Relaxed structures: Cu3AgCd2Si2Te8

In Cu3AgCd2Si2Te8, every Te atom was replaced by S or Se. Each began in the structure of Cu3AgCd2Si2Te8, and the atoms and the lattice relaxed within its symmetry.

Cu3AgCd2Si2Te8 (C2), relaxed in HSE06 (VASP):
{"group": "C2", "cell": {"a": 8.778, "b": 12.053, "c": 8.778, "beta": 90.03}, "sites": [["Ag", "2b", 0, 0.501, 0.5], ["Cd", "4c", 0.2478, 0.7499, 0.7524], ["Cu", "2a", 0, 0.5037, 0], ["Cu", "2a", 0, 0.9993, 0], ["Cu", "2b", 0, 0.996, 0.5], ["Si", "4c", 0.2481, 0.25, 0.7545], ["Te", "4c", 0.021, 0.3779, 0.7631], ["Te", "4c", 0.024, 0.8815, 0.2492], ["Te", "4c", 0.2376, 0.1248, 0.5237], ["Te", "4c", 0.2496, 0.616, 0.0217]]}

Cu3AgCd2Si2Te8 (C2), relaxed in PBEsol (Quantum ESPRESSO):
{"group": "C2", "cell": {"a": 8.701, "b": 11.894, "c": 8.709, "beta": 90.03}, "sites": [["Ag", "2b", 0, 0.5011, 0.5], ["Cd", "4c", 0.2473, 0.7499, 0.7526], ["Cu", "2a", 0, 0.5037, 0], ["Cu", "2a", 0, 0.9992, 0], ["Cu", "2b", 0, 0.9959, 0.5], ["Si", "4c", 0.2482, 0.2499, 0.7544], ["Te", "4c", 0.0181, 0.3804, 0.7633], ["Te", "4c", 0.021, 0.885, 0.2492], ["Te", "4c", 0.2369, 0.1221, 0.5205], ["Te", "4c", 0.2499, 0.6128, 0.0187]]}

Cu3AgCd2Si2Te8 (C2), relaxed in r2SCAN (VASP):
{"group": "C2", "cell": {"a": 8.772, "b": 11.987, "c": 8.778, "beta": 90.01}, "sites": [["Ag", "2b", 0, 0.5005, 0.5], ["Cd", "4c", 0.2474, 0.7499, 0.7524], ["Cu", "2a", 0, 0.504, 0], ["Cu", "2a", 0, 0.9988, 0], ["Cu", "2b", 0, 0.9967, 0.5], ["Si", "4c", 0.2481, 0.25, 0.7548], ["Te", "4c", 0.0199, 0.3793, 0.7641], ["Te", "4c", 0.0226, 0.8838, 0.2495], ["Te", "4c", 0.237, 0.1233, 0.5226], ["Te", "4c", 0.2497, 0.6138, 0.0202]]}

Cu3AgCd2Si2Te8 (C2), relaxed in BLYP (SIESTA):
{"group": "C2", "cell": {"a": 9.045, "b": 12.37, "c": 9.05, "beta": 90.0}, "sites": [["Ag", "2a", 0, 0.9993, 0], ["Cd", "4c", 0.2477, 0.7501, 0.7478], ["Cu", "2a", 0, 0.5032, 0], ["Cu", "2b", 0, 0.501, 0.5], ["Cu", "2b", 0, 0.9966, 0.5], ["Si", "4c", 0.248, 0.25, 0.7455], ["Te", "4c", 0.0183, 0.1208, 0.7364], ["Te", "4c", 0.0205, 0.6161, 0.2505], ["Te", "4c", 0.2375, 0.3768, 0.9791], ["Te", "4c", 0.2498, 0.8862, 0.4818]]}

Cu3AgCd2Si2S8 (C2), relaxed in PBEsol (Quantum ESPRESSO):
{"group": "C2", "cell": {"a": 7.708, "b": 10.372, "c": 7.715, "beta": 90.06}, "sites": [["Ag", "2b", 0, 0.5016, 0.5], ["Cd", "4c", 0.2453, 0.7497, 0.7519], ["Cu", "2a", 0, 0.5072, 0], ["Cu", "2a", 0, 0.9988, 0], ["Cu", "2b", 0, 0.9926, 0.5], ["S", "4c", 0.0268, 0.3749, 0.7685], ["S", "4c", 0.0333, 0.8796, 0.2487], ["S", "4c", 0.2317, 0.1283, 0.5316], ["S", "4c", 0.2495, 0.1175, 0.9709], ["Si", "4c", 0.246, 0.25, 0.7552]]}

Cu3AgCd2Si2S8 (C2), relaxed in r2SCAN (VASP):
{"group": "C2", "cell": {"a": 7.785, "b": 10.444, "c": 7.796, "beta": 90.06}, "sites": [["Ag", "2b", 0, 0.501, 0.5], ["Cd", "4c", 0.2457, 0.7496, 0.7519], ["Cu", "2a", 0, 0.5075, 0], ["Cu", "2a", 0, 0.9991, 0], ["Cu", "2b", 0, 0.9925, 0.5], ["S", "4c", 0.0289, 0.3732, 0.7694], ["S", "4c", 0.0355, 0.8776, 0.2488], ["S", "4c", 0.2315, 0.1304, 0.5339], ["S", "4c", 0.25, 0.6191, 0.0312], ["Si", "4c", 0.2457, 0.25, 0.7554]]}

Cu3AgCd2Si2S8 (C2), relaxed in BLYP (SIESTA):
{"group": "C2", "cell": {"a": 7.98, "b": 10.865, "c": 7.99, "beta": 90.04}, "sites": [["Ag", "2b", 0, 0.5008, 0.5], ["Cd", "4c", 0.2473, 0.7498, 0.7522], ["Cu", "2a", 0, 0.506, 0], ["Cu", "2a", 0, 0.9989, 0], ["Cu", "2b", 0, 0.9941, 0.5], ["S", "4c", 0.0293, 0.3725, 0.7688], ["S", "4c", 0.0333, 0.877, 0.249], ["S", "4c", 0.2325, 0.131, 0.5329], ["S", "4c", 0.2495, 0.6199, 0.0302], ["Si", "4c", 0.2468, 0.25, 0.7552]]}

Cu3AgCd2Si2Se8 (C2), relaxed in PBEsol (Quantum ESPRESSO):
{"group": "C2", "cell": {"a": 8.107, "b": 10.983, "c": 8.115, "beta": 90.05}, "sites": [["Ag", "2b", 0, 0.5015, 0.5], ["Cd", "4c", 0.2461, 0.7498, 0.7522], ["Cu", "2a", 0, 0.5063, 0], ["Cu", "2a", 0, 0.999, 0], ["Cu", "2b", 0, 0.993, 0.5], ["Se", "4c", 0.0232, 0.3772, 0.7665], ["Se", "4c", 0.0284, 0.8817, 0.2487], ["Se", "4c", 0.2334, 0.1257, 0.527], ["Se", "4c", 0.2496, 0.1156, 0.9751], ["Si", "4c", 0.2466, 0.2499, 0.7546]]}

Cu3AgCd2Si2Se8 (C2), relaxed in r2SCAN (VASP):
{"group": "C2", "cell": {"a": 8.179, "b": 11.078, "c": 8.185, "beta": 90.07}, "sites": [["Ag", "2b", 0, 0.5013, 0.5], ["Cd", "4c", 0.2463, 0.7498, 0.752], ["Cu", "2a", 0, 0.5064, 0], ["Cu", "2a", 0, 0.9996, 0], ["Cu", "2b", 0, 0.9928, 0.5], ["Se", "4c", 0.0253, 0.3754, 0.7673], ["Se", "4c", 0.0305, 0.8797, 0.2486], ["Se", "4c", 0.2331, 0.1277, 0.5293], ["Se", "4c", 0.25, 0.6174, 0.0268], ["Si", "4c", 0.2464, 0.25, 0.7548]]}

Cu3AgCd2Si2Se8 (C2), relaxed in BLYP (SIESTA):
{"group": "C2", "cell": {"a": 8.411, "b": 11.497, "c": 8.419, "beta": 90.01}, "sites": [["Ag", "2b", 0, 0.5011, 0.5], ["Cd", "4c", 0.2478, 0.75, 0.7524], ["Cu", "2a", 0, 0.506, 0], ["Cu", "2a", 0, 0.9987, 0], ["Cu", "2b", 0, 0.9938, 0.5], ["Se", "4c", 0.0247, 0.3752, 0.7668], ["Se", "4c", 0.0276, 0.8793, 0.249], ["Se", "4c", 0.2338, 0.128, 0.5273], ["Se", "4c", 0.2499, 0.1178, 0.975], ["Si", "4c", 0.2469, 0.2498, 0.7544]]}
